Relaxed structures: TaReS2Te2

One point defect at a time was put into TaReS2Te2: S vacancy (next to 2 Re and 1 Ta); S-on-Re antisite. The perfect cell has 24 atoms. Its lattice was held, and the atoms relaxed.

TaReS2Te2 (Imm2), relaxed in r2SCAN (VASP):
{"group": "Imm2", "cell": {"a": 7.097, "b": 7.598, "c": 10.284}, "sites": [["Re", "4c", 0.194, 0, 0.9012], ["S", "4c", 0.2478, 0, 0.1327], ["S", "4d", 0, 0.2501, 0.8645], ["Ta", "4d", 0, 0.2073, 0.0915], ["Te", "4c", 0.2424, 0, 0.6334], ["Te", "4d", 0, 0.2724, 0.3767]]}

A neutral S vacancy (next to 2 Re and 1 Ta) in TaReS2Te2 (Imm2), 24-atom cell, relaxed in r2SCAN (VASP):
23
Lattice="0 7.0971 0 7.5981 0 0 0 0 -10.2844" pbc="T T T"
Re 7.59 1.353 -9.332
Re 7.59 5.744 -9.332
Te 1.678 3.549 -8.99
Te 5.813 3.549 -9.036
S 5.734 0 -8.836
Te 0.062 1.699 -6.573
Te 0.062 5.398 -6.573
S 3.827 1.785 -6.493
S 3.827 5.312 -6.493
Ta 2.237 3.549 -6.078
Ta 5.4 3.549 -6.119
Re 3.787 2.167 -4.118
Re 3.787 4.93 -4.118
Te 5.537 0 -3.876
Te 2.064 0 -3.835
S 5.692 3.549 -3.771
S 1.887 3.549 -3.75
S 7.591 1.732 -1.407
S 7.591 5.365 -1.407
Te 3.775 1.823 -1.341
Te 3.775 5.274 -1.341
Ta 5.999 0 -0.927
Ta 1.546 0 -0.791

A neutral S vacancy (next to 2 Re and 1 Ta) in TaReS2Te2 (Imm2), 24-atom cell, relaxed in PBEsol (VASP):
23
Lattice="0 7.0249 0 7.4514 0 0 0 0 -10.1875" pbc="T T T"
Re 7.434 1.347 -9.241
Re 7.434 5.678 -9.241
Te 5.678 3.512 -8.952
Te 1.667 3.512 -8.908
S 5.584 0 -8.742
Te 0.046 1.663 -6.512
Te 0.046 5.361 -6.512
S 3.744 1.729 -6.432
S 3.744 5.296 -6.432
Ta 5.296 3.512 -6.066
Ta 2.186 3.512 -6.035
Re 3.721 2.142 -4.076
Re 3.721 4.883 -4.076
Te 2.002 0 -3.784
Te 5.454 0 -3.833
S 1.826 3.512 -3.703
S 5.619 3.512 -3.72
S 0.013 1.741 -1.399
S 0.013 5.284 -1.399
Te 3.712 1.835 -1.33
Te 3.712 5.189 -1.33
Ta 5.879 0 -0.932
Ta 1.55 0 -0.798

A neutral S-on-Re antisite in TaReS2Te2 (Imm2), 24-atom cell, relaxed in r2SCAN (VASP):
24
Lattice="0 7.0971 0 7.5981 0 0 0 0 -10.2844" pbc="T T T"
Re 0 5.702 -9.374
S 1.804 0.048 -9.012
S 5.794 0.048 -9.012
Te 1.859 3.685 -8.97
Te 5.739 3.685 -8.97
S 0 2.082 -8.747
S 3.799 1.821 -6.536
Te 0 5.369 -6.542
S 3.799 5.365 -6.524
Te 0 1.727 -6.247
Ta 2.236 3.586 -6.058
Ta 5.362 3.586 -6.058
Re 3.799 2.114 -4.153
Re 3.799 4.887 -4.169
Te 2.047 7.039 -3.934
Te 5.551 7.039 -3.934
S 1.925 3.494 -3.72
S 5.673 3.494 -3.72
S 0 1.645 -1.407
Te 3.799 1.669 -1.445
S 0 5.127 -1.402
Te 3.799 5.158 -1.419
Ta 1.497 6.945 -1.03
Ta 6.101 6.945 -1.03

A neutral S-on-Re antisite in TaReS2Te2 (Imm2), 24-atom cell, relaxed in PBEsol (VASP):
24
Lattice="0 7.0249 0 7.4514 0 0 0 0 -10.1875" pbc="T T T"
Re 0 5.625 -9.286
S 1.75 0.091 -8.903
S 5.701 0.091 -8.903
Te 1.862 3.645 -8.894
Te 5.589 3.645 -8.894
S 0 2.014 -8.701
S 3.726 1.758 -6.475
Te 0 5.33 -6.496
S 3.726 5.334 -6.466
Te 0 1.662 -6.184
Ta 2.181 3.54 -6.023
Ta 5.27 3.54 -6.023
Re 3.726 2.094 -4.113
Re 3.726 4.844 -4.129
Te 1.985 6.975 -3.892
Te 5.466 6.975 -3.892
S 1.853 3.462 -3.68
S 5.598 3.462 -3.68
S 0 1.674 -1.355
Te 3.726 1.671 -1.419
S 0 5.042 -1.394
Te 3.726 5.093 -1.399
Ta 1.474 6.879 -1.024
Ta 5.978 6.879 -1.024
